Relaxed structures: CsRbV2N4

In CsRbV2N4, a fraction x of the V atoms was replaced by Nb. Every composition used one cell of 8 atoms with 2 of these sites, and the atoms and the lattice relaxed.

CsRbV2N4 (F-43m), relaxed in LDA (GPAW):
{"group": "F-43m", "cell": {"a": 8.152}, "sites": [["Cs", "4c", 0.25, 0.25, 0.25], ["N", "16e", 0.1251, 0.1251, 0.6251], ["Rb", "4a", 0, 0, 0], ["V", "4b", 0, 0, 0.5], ["V", "4d", 0.25, 0.25, 0.75]]}

CsRbV2N4 (F-43m), relaxed in BEEF-vdW (VASP):
{"group": "F-43m", "cell": {"a": 8.381}, "sites": [["Cs", "4c", 0.25, 0.25, 0.25], ["N", "16e", 0.1251, 0.1251, 0.6251], ["Rb", "4a", 0, 0, 0], ["V", "4b", 0, 0, 0.5], ["V", "4d", 0.25, 0.25, 0.75]]}

CsRbV2N4 (F-43m), relaxed in HSEsol (VASP):
{"group": "F-43m", "cell": {"a": 8.186}, "sites": [["Cs", "4d", 0.25, 0.25, 0.75], ["N", "16e", 0.1251, 0.1251, 0.3749], ["Rb", "4a", 0, 0, 0], ["V", "4b", 0, 0, 0.5], ["V", "4c", 0.25, 0.25, 0.25]]}

CsRbNbVN4 (F-43m), unstable to distortion according to a learned potential, relaxed in PBEsol (Quantum ESPRESSO):
{"group": "F-43m", "cell": {"a": 8.546}, "sites": [["Cs", "4d", 0.25, 0.25, 0.75], ["N", "16e", 0.1207, 0.1207, 0.3793], ["Nb", "4c", 0.25, 0.25, 0.25], ["Rb", "4a", 0, 0, 0], ["V", "4b", 0, 0, 0.5]]}

CsRbNbVN4 (F-43m), unstable to distortion according to a learned potential, relaxed in r2SCAN (VASP):
{"group": "F-43m", "cell": {"a": 8.579}, "sites": [["Cs", "4c", 0.25, 0.25, 0.25], ["N", "16e", 0.1207, 0.1207, 0.6207], ["Nb", "4d", 0.25, 0.25, 0.75], ["Rb", "4a", 0, 0, 0], ["V", "4b", 0, 0, 0.5]]}

CsRbNbVN4 (F-43m), unstable to distortion according to a learned potential, relaxed in LDA (GPAW):
{"group": "F-43m", "cell": {"a": 8.438}, "sites": [["Cs", "4d", 0.25, 0.25, 0.75], ["N", "16e", 0.1207, 0.1207, 0.3793], ["Nb", "4c", 0.25, 0.25, 0.25], ["Rb", "4a", 0, 0, 0], ["V", "4b", 0, 0, 0.5]]}

CsRbNbVN4 (F-43m), unstable to distortion according to a learned potential, relaxed in BEEF-vdW (VASP):
{"group": "F-43m", "cell": {"a": 8.654}, "sites": [["Cs", "4d", 0.25, 0.25, 0.75], ["N", "16e", 0.121, 0.121, 0.379], ["Nb", "4c", 0.25, 0.25, 0.25], ["Rb", "4a", 0, 0, 0], ["V", "4b", 0, 0, 0.5]]}

CsRbNbVN4 (F-43m), unstable to distortion according to a learned potential, relaxed in HSEsol (VASP):
{"group": "F-43m", "cell": {"a": 8.486}, "sites": [["Cs", "4d", 0.25, 0.25, 0.75], ["N", "16e", 0.1205, 0.1205, 0.3795], ["Nb", "4c", 0.25, 0.25, 0.25], ["Rb", "4a", 0, 0, 0], ["V", "4b", 0, 0, 0.5]]}

CsRbNb2N4 (F-43m), unstable to distortion according to a learned potential, relaxed in PBEsol (Quantum ESPRESSO):
{"group": "F-43m", "cell": {"a": 8.846}, "sites": [["Cs", "4c", 0.25, 0.25, 0.25], ["N", "16e", 0.125, 0.125, 0.625], ["Nb", "4b", 0, 0, 0.5], ["Nb", "4d", 0.25, 0.25, 0.75], ["Rb", "4a", 0, 0, 0]]}

CsRbNb2N4 (F-43m), unstable to distortion according to a learned potential, relaxed in r2SCAN (VASP):
{"group": "F-43m", "cell": {"a": 8.874}, "sites": [["Cs", "4c", 0.25, 0.25, 0.25], ["N", "16e", 0.125, 0.125, 0.625], ["Nb", "4b", 0, 0, 0.5], ["Nb", "4d", 0.25, 0.25, 0.75], ["Rb", "4a", 0, 0, 0]]}

CsRbNb2N4 (F-43m), unstable to distortion according to a learned potential, relaxed in LDA (GPAW):
{"group": "F-43m", "cell": {"a": 8.729}, "sites": [["Cs", "4c", 0.25, 0.25, 0.25], ["N", "16e", 0.125, 0.125, 0.625], ["Nb", "4b", 0, 0, 0.5], ["Nb", "4d", 0.25, 0.25, 0.75], ["Rb", "4a", 0, 0, 0]]}

CsRbNb2N4 (F-43m), unstable to distortion according to a learned potential, relaxed in BEEF-vdW (VASP):
{"group": "F-43m", "cell": {"a": 8.931}, "sites": [["Cs", "4d", 0.25, 0.25, 0.75], ["N", "16e", 0.125, 0.125, 0.375], ["Nb", "4b", 0, 0, 0.5], ["Nb", "4c", 0.25, 0.25, 0.25], ["Rb", "4a", 0, 0, 0]]}

CsRbNb2N4 (F-43m), unstable to distortion according to a learned potential, relaxed in HSEsol (VASP):
{"group": "F-43m", "cell": {"a": 8.791}, "sites": [["Cs", "4d", 0.25, 0.25, 0.75], ["N", "16e", 0.125, 0.125, 0.375], ["Nb", "4b", 0, 0, 0.5], ["Nb", "4c", 0.25, 0.25, 0.25], ["Rb", "4a", 0, 0, 0]]}
